Cubic YMn7O12 from first principles

The starting structure is that of PrRu4Cu3O12 (Im-3), with Ru replaced by Mn, Cu replaced by Mn, and Pr replaced by Y.

VASP relaxed the atoms and the lattice in PBE+U, with PBE PAW potentials (O, Mn_pv, Y_sv), a 520 eV cutoff, Gaussian smearing of 0.05 eV, U = 3.9 eV on Mn d and 4×4×4 k-points along the computed cell's own vectors. r2SCAN was run once at that geometry, with no U, from the same starting spins. The spins are collinear and spin–orbit coupling is left out, so no moment has an orbital part. An atom's moment is the part within a sphere round it, so the atoms' moments needn't add up to the cell's. In a test, such moments on V to Ni lay typically 0.2 to 0.4 μB from measured ordered moments. In a test, a search of spin orders like the one below ended with antiparallel spins for three in four known antiferromagnets, and with parallel ones for seven in eight ferromagnets.

Computing times, on virtual CPUs of a shared server
Method | k-points | Work | Runs | Total CPU time
PBE+U (VASP) | 4×4×4 | 1 cell of 20 atoms, relaxed | 5 | 1.8 h
r2SCAN (VASP) | 4×4×4 | 1 cell of 20 atoms, fixed geometry | 1 | 19 min
A total includes any relaxation, mostly from another method's geometry, and further runs for band edges, spin states, other properties or references, whose cells and meshes can differ.

In a metal, r2SCAN tends to overstate moments. The PBE+U formation energy is against the pure elements, each relaxed by the same method but with no U on Mn. It includes the fitted corrections of Wang et al. (2021) that the Materials Project uses: −0.687 eV for each O and −1.668 eV for each Mn. In a test on known compounds, such values lay typically 0.05 eV per atom from measured enthalpies, and over 0.18 in one case of ten. It doesn't show whether the crystal is stable against other compounds.

The crystal is cubic (Im-3). Its 20-atom cell in JSON:
{"lattice_angstrom": [[-3.766, 3.766, 3.766], [3.766, -3.766, 3.766], [3.766, 3.766, -3.766]], "species": ["O", "O", "O", "O", "O", "O", "O", "O", "O", "O", "O", "O", "Mn", "Mn", "Mn", "Mn", "Mn", "Mn", "Mn", "Y"], "fractional": [[0.827, 0.6958, 0.5228], [0.827, 0.3042, 0.1312], [0.173, 0.6958, 0.8688], [0.173, 0.3042, 0.4772], [0.6958, 0.5228, 0.827], [0.3042, 0.1312, 0.827], [0.6958, 0.8688, 0.173], [0.3042, 0.4772, 0.173], [0.5228, 0.827, 0.6958], [0.1312, 0.827, 0.3042], [0.8688, 0.173, 0.6958], [0.4772, 0.173, 0.3042], [0.5, 0.0, 0.5], [0.0, 0.5, 0.5], [0.5, 0.5, 0.0], [0.0, 0.0, 0.5], [0.5, 0.0, 0.0], [0.0, 0.5, 0.0], [0.5, 0.5, 0.5], [0.0, 0.0, 0.0]]}

Spin moments in μB, in the same order of atoms:
PBE+U: −0.08 −0.08 −0.08 −0.08 −0.08 −0.08 −0.08 −0.08 −0.08 −0.08 −0.08 −0.08 4.07 4.07 4.07 3.97 3.97 3.97 3.97 0.05
r2SCAN: 0.00 0.00 0.00 0.00 0.00 0.00 0.00 0.00 0.00 0.00 0.00 0.00 3.95 3.95 3.95 3.77 3.77 3.77 3.77 0.04

Property | Method and value
Net spin moment of the 20-atom cell | PBE+U gives 28.00 μB, r2SCAN gives 28.00 μB
Formation energy | PBE+U gives −2.228 eV/atom
Volume | PBE+U gives 10.68 Å³ per atom

In PBE+U the state given has parallel spins, and no gap or one of under 0.1 eV. Its spins started with sizes of 5 μB on Mn. The crystal was first relaxed from a start with parallel spins, and two other patterns of signs were then tried at that geometry. The first state is the one given. The nearest other had antiparallel spins that don't cancel, with a net moment of 4.00 μB for this cell, and lay 90 meV per atom of Mn above it. An order that wasn't tried may lie lower. The relaxation kept the symmetry of the atoms and their starting spins. Any distortions of under 0.02 Å were then averaged out.